Tetragonal MnCuPt8 from first principles

MnCuPt8 was derived from FePt4 (I4/m) by replacing Fe by Cu, then replacing 50% of the Cu by Mn in an ordered pattern.

Our DFT code relaxed the cell in r2SCAN, with our DFT code's soft PAW datasets, plane waves to 500 eV, Gaussian smearing of 0.1 eV. That geometry also served for the hybrid HSE06 (VASP). A copy was also relaxed with PBEsol (our DFT code).

Computing times, on virtual CPUs of a shared AMD EPYC server
Method | k-points | One run
r2SCAN (our DFT code) | 8×5×5 | 96 s on 1 CPU
PBEsol (our DFT code) | 8×5×5 | 68 s on 1 CPU
mBEEF (VASP) | 8×5×5 | not given
LAK (VASP) | 8×5×5 | not given
HSE06 (VASP) | 8×6×6 | not given
PBEsol+DMFT (w2dynamics) | 10×6×6 | not given
One run is the wall time to compute the 10-atom cell from scratch, at fixed geometry with those k-points, plus any analysis of its bands, orbitals and charges, which differs between methods. HSE06 (VASP) takes its exact exchange from every second k-point along each axis. DMFT's k-points and times are for primitive cells, which can have fewer atoms, and one run covers its bands and all the iterations of its loop.

r2SCAN tends to overstate a metal's moments. The formation energy's elemental references include antiferromagnetic fcc Mn. HSE06 tends to make a metal's bands too wide and its moments too large, so a GGA is often nearer to measurement. Bulk MnCuPt8 was computed with parallel spins. At its relaxed geometry under PBEsol, the lower of two antiparallel starts ends about 45 meV per magnetic atom lower, so the moment, gap and stability given are not the ground state's.

The crystal is tetragonal (P4/m). Its primitive cell in POSCAR format:
MnCuPt8
1.0
0 0 3.907
-6.1725 0 0
0 -6.1725 0
Mn Cu Pt
1 1 8
Direct
0 0 0
0.5 0.5 0.5
0 0.6059 0.7986
0.5 0.1042 0.3003
0.5 0.8958 0.6997
0 0.3941 0.2014
0 0.7986 0.3941
0.5 0.3003 0.8958
0.5 0.6997 0.1042
0 0.2014 0.6059

Property | Method and value
Formation energy (eV/atom) | r2SCAN gives −0.219, PBEsol gives −0.127
Spin moment per atom (μB) | r2SCAN gives 0.53, HSE06 gives 0.76, PBEsol gives 0.43
Volume per atom (Å³) | r2SCAN gives 14.89, PBEsol gives 14.54
Bulk modulus (GPa) | PBEsol gives 254

It has no band gap in r2SCAN, and the states at the Fermi level are mainly Pt d. It has none in HSE06 either. The hybrid HSE06 in our DFT code has no result, as its electronic state failed the program's own checks. Dynamical mean-field theory (PBEsol+DMFT in w2dynamics; U = 6 eV and J = 0.76 eV on Mn d) describes the paramagnet at 600 K. Such results depend on U and J. The paramagnet is a metal whose carriers scatter off the localised d electrons of Mn, so no mass enhancement is given. It has unscreened d moments of up to 3.9 μB.

At 0 K, r2SCAN finds no imaginary vibration at the zone centre. Its r2SCAN energy of mixing from CuPt4 and MnPt4 in the I4/m structure is −5 meV/atom.